Crystal record: VTi2Si3C6 (P3m1)

VTi2Si3C6 was derived from NbTi2Si3C6 (P3m1; itself made from SiC by substitution) by replacing Nb by V.

How was it computed?
The geometry is from r2SCAN (VASP, 520 eV cutoff) under symmetry constraints. Single-point runs followed with the hybrid HSE06 (VASP) and MGGAC (VASP). Values from PBEsol (VASP) follow a separate relaxation.

Computing times, on virtual CPUs of a shared Intel Xeon server
Method | k-points | One run
r2SCAN (VASP) | 12×12×2 | 3.4 min on 2 CPUs
PBEsol (VASP) | 12×12×2 | 2.9 min on 1 CPU
MGGAC (VASP) | 12×12×2 | 6.7 min on 1 CPU
r2SCAN+rVV10 (VASP) | 12×12×2 | 8.1 min on 1 CPU
HSE06 (VASP) | 12×12×2 | 17 min on 16 CPUs
One run is the wall time to compute the 12-atom cell from scratch, at fixed geometry with those k-points, plus any analysis of its bands, orbitals and charges, which differs between methods. HSE06 (VASP) takes its exact exchange from every second k-point along each axis.

The formation energy's elemental references include diamond-cubic C. Optical values are for the mean permittivity over polarisations, from direct transitions, broadened by 0.1 eV or more, and lack excitons, local fields and phonons. They have a k-mesh of their own (16×16×4), which can leave them a few per cent off. Free electrons have Gaussian fillings of 0.2 eV here, and an assumed damping of 0.1 eV. In tests on known metals, the reflectance of orange or red light was typically 5 points off, but up to 30 in coloured ones such as copper and gold. In tests on known crystals, the index and extinction at 193 nm were typically 0.1 off, and at times 0.6. HSE06 tends to make a metal's bands too wide and its moments too large, so a GGA is often nearer to measurement. MGGAC is a meta-GGA whose exchange comes from a model hole and depends on the kinetic energy density alone. The density of states is a broadened average over interpolated bands, and can be 20% or more from the value at the Fermi level itself.

What does the calculation predict?
Property | r2SCAN | HSE06 | PBEsol | MGGAC
Formation energy (eV/atom) | −0.160 | n/a | −0.019 | n/a
Volume per atom (Å³) | 11.46 | n/a | 11.34 | n/a
Reflectance at 589 nm (%) | 35.8 | n/a | 42.4 | 31.9
Refractive index at 589 nm | 3.82 | n/a | 4.21 | 3.49
Extinction coefficient at 193 nm | 1.82 | n/a | 1.68 | 1.77
Density of states within 0.4 eV of E_F (states/eV per atom) | 0.28 | 0.18 | 0.30 | 0.26

It has no band gap in r2SCAN, and the states at the Fermi level are mainly V d and Ti d. It has none in HSE06 either.

Where are the atoms?
The crystal is trigonal (P3m1). Its primitive cell in extended XYZ format, in Å:
12
Lattice="3.166 0 0 -1.583 2.7418 0 0 0 15.8467" pbc="T T T"
C 0 0 13.863
C 0 0 5.862
C 0 1.828 11.218
C 1.583 0.914 3.384
C 1.583 0.914 8.738
C 0 1.828 0.459
Si 1.583 0.914 5.292
Si 1.583 0.914 10.623
Si 0 0 15.783
Ti 0 1.828 2.602
Ti 0 0 7.95
V 0 1.828 13.208